Relaxed structures: ZrPo

Films of ZrPo with (10-10) faces were cut to different thicknesses. Each has the bulk's composition, and bare surfaces. The in-plane lattice was held at the bulk's, and all atoms relaxed.

The (10-10) surface of ZrPo (P63/mmc), 6.5 Å film, relaxed in r2SCAN:
8
Lattice="3.8341 0 0 0 8.2157 0 0 0 18.4286" pbc="T T F"
Po 0 2.054 6.414
Po 0 6.162 7.898
Zr 1.917 0.339 8.013
Zr 1.917 3.769 8.013
Zr 0 4.447 10.415
Zr 0 7.876 10.415
Po 1.917 2.054 10.531
Po 1.917 6.162 12.015

The (10-10) surface of ZrPo (P63/mmc), 6.5 Å film, relaxed in PBEsol:
8
Lattice="3.7624 0 0 0 8.2026 0 0 0 18.4286" pbc="T T F"
Po 0 2.051 6.438
Po 0 6.152 7.949
Zr 1.881 0.336 8.019
Zr 1.881 3.766 8.019
Zr 0 4.437 10.409
Zr 0 7.867 10.409
Po 1.881 2.051 10.479
Po 1.881 6.152 11.991

The (10-10) surface of ZrPo (P63/mmc), 9.8 Å film, relaxed in r2SCAN:
12
Lattice="3.8341 0 0 0 8.2157 0 0 0 21.6858" pbc="T T F"
Po 0 2.054 6.457
Zr 1.917 0.231 7.99
Zr 1.917 3.877 7.99
Po 0 6.162 8.121
Po 1.917 2.054 10.136
Zr 0 0 10.843
Zr 0 4.108 10.843
Po 1.917 6.162 11.549
Po 0 2.054 13.565
Zr 1.917 4.339 13.696
Zr 1.917 7.985 13.696
Po 0 6.162 15.228

The (10-10) surface of ZrPo (P63/mmc), 9.8 Å film, relaxed in PBEsol:
12
Lattice="3.7624 0 0 0 8.2026 0 0 0 21.6858" pbc="T T F"
Po 0 2.051 6.468
Zr 1.881 0.215 7.961
Zr 1.881 3.887 7.961
Po 0 6.152 8.33
Po 1.881 2.051 10.062
Zr 0 0 10.843
Zr 0 4.101 10.843
Po 1.881 6.152 11.623
Po 0 2.051 13.356
Zr 1.881 4.316 13.725
Zr 1.881 7.988 13.725
Po 0 6.152 15.218

The (10-10) surface of ZrPo (P63/mmc), 13.0 Å film, relaxed in r2SCAN:
16
Lattice="3.8341 0 0 0 8.2157 0 0 0 24.9429" pbc="T T F"
Po 0 2.054 5.825
Zr 1.917 0.326 7.419
Zr 1.917 3.781 7.419
Po 0 6.162 7.352
Po 1.917 2.054 9.872
Zr 0 4.427 9.856
Zr 0 7.896 9.856
Po 1.917 6.162 11.446
Po 0 2.054 13.497
Zr 1.917 0.32 15.087
Zr 1.917 3.788 15.087
Po 0 6.162 15.071
Zr 0 4.434 17.524
Zr 0 7.889 17.524
Po 1.917 2.054 17.591
Po 1.917 6.162 19.118

The (10-10) surface of ZrPo (P63/mmc), 13.0 Å film, relaxed in PBEsol:
16
Lattice="3.7624 0 0 0 8.2026 0 0 0 24.9429" pbc="T T F"
Po 0 2.051 6.144
Zr 1.881 0.291 7.695
Zr 1.881 3.811 7.695
Po 0 6.152 7.798
Po 1.881 2.051 9.995
Zr 0 4.374 10.21
Zr 0 7.93 10.21
Po 1.881 6.152 11.746
Po 0 2.051 13.197
Zr 1.881 0.273 14.733
Zr 1.881 3.828 14.733
Po 0 6.152 14.948
Po 1.881 2.051 17.145
Zr 0 4.392 17.248
Zr 0 7.912 17.248
Po 1.881 6.152 18.799

The (10-10) surface of ZrPo (P63/mmc), 16.3 Å film, relaxed in r2SCAN:
20
Lattice="3.8341 0 0 0 8.2157 0 0 0 28.2001" pbc="T T F"
Po 0 2.054 6.159
Zr 1.917 0.261 7.72
Zr 1.917 3.847 7.72
Po 0 6.162 7.963
Po 1.917 2.054 9.922
Zr 0 4.296 10.406
Zr 0 8.028 10.406
Po 1.917 6.162 11.81
Po 0 2.054 12.991
Zr 1.917 0 14.1
Zr 1.917 4.108 14.1
Po 0 6.162 15.209
Po 1.917 2.054 16.39
Zr 0 0.188 17.794
Zr 0 3.92 17.794
Po 1.917 6.162 18.278
Po 0 2.054 20.237
Zr 1.917 4.369 20.48
Zr 1.917 7.954 20.48
Po 0 6.162 22.041

The (10-10) surface of ZrPo (P63/mmc), 16.3 Å film, relaxed in PBEsol:
20
Lattice="3.7624 0 0 0 8.2026 0 0 0 28.2001" pbc="T T F"
Po 0 2.051 6.385
Zr 1.881 0.201 7.868
Zr 1.881 3.901 7.868
Po 0 6.152 8.395
Po 1.881 2.051 9.969
Zr 0 4.178 10.758
Zr 0 8.125 10.758
Po 1.881 6.152 11.923
Po 0 2.051 13.016
Zr 1.881 0 14.1
Zr 1.881 4.101 14.1
Po 0 6.152 15.184
Po 1.881 2.051 16.277
Zr 0 0.077 17.442
Zr 0 4.024 17.442
Po 1.881 6.152 18.231
Po 0 2.051 19.806
Zr 1.881 4.302 20.332
Zr 1.881 8.002 20.332
Po 0 6.152 21.815
